Relaxed structures: AuCoAs2

Films of AuCoAs2 with (10-10) faces were cut to different thicknesses. Each has the bulk's composition, and bare surfaces. Indices refer to the conventional cell of the ordered crystal (P-3m1). The in-plane lattice was held at the bulk's, and all atoms relaxed.

The (10-10) surface of AuCoAs2 (P-3m1), 6.7 Å film, relaxed in PBE (VASP):
8
Lattice="3.8456 0 0 0 5.3267 0 0 0 18.5507" pbc="T T F"
As 0 1.573 6.682
Au 1.923 5.115 7.522
Co 1.923 2.394 7.762
As 0 3.606 8.509
As 1.923 1.72 10.042
Co 0 2.933 10.789
Au 0 0.212 11.029
As 1.923 3.754 11.869

The (10-10) surface of AuCoAs2 (P-3m1), 10.0 Å film, relaxed in PBE (VASP):
12
Lattice="3.8456 0 0 0 5.3267 0 0 0 21.8812" pbc="T T F"
As 0 1.502 6.692
Au 1.923 4.993 7.554
Co 1.923 2.277 7.716
As 0 3.471 8.584
As 1.923 1.572 9.945
Au 0 0 10.941
Co 0 2.663 10.941
As 1.923 3.755 11.936
As 0 1.856 13.297
Co 1.923 3.05 14.165
Au 1.923 0.334 14.327
As 0 3.825 15.189

The (10-10) surface of AuCoAs2 (P-3m1), 13.3 Å film, relaxed in PBE (VASP):
16
Lattice="3.8456 0 0 0 5.3267 0 0 0 25.2116" pbc="T T F"
As 0 1.269 6.703
Au 1.923 4.78 7.579
Co 1.923 2.063 7.713
As 0 3.255 8.575
As 1.923 1.402 9.955
Co 0 2.504 10.908
Au 0 5.163 11.015
As 1.923 3.575 11.982
As 0 1.751 13.229
Au 1.923 0.163 14.196
Co 1.923 2.823 14.303
As 0 3.924 15.257
As 1.923 2.071 16.636
Co 0 3.263 17.499
Au 0 0.547 17.633
As 1.923 4.058 18.509
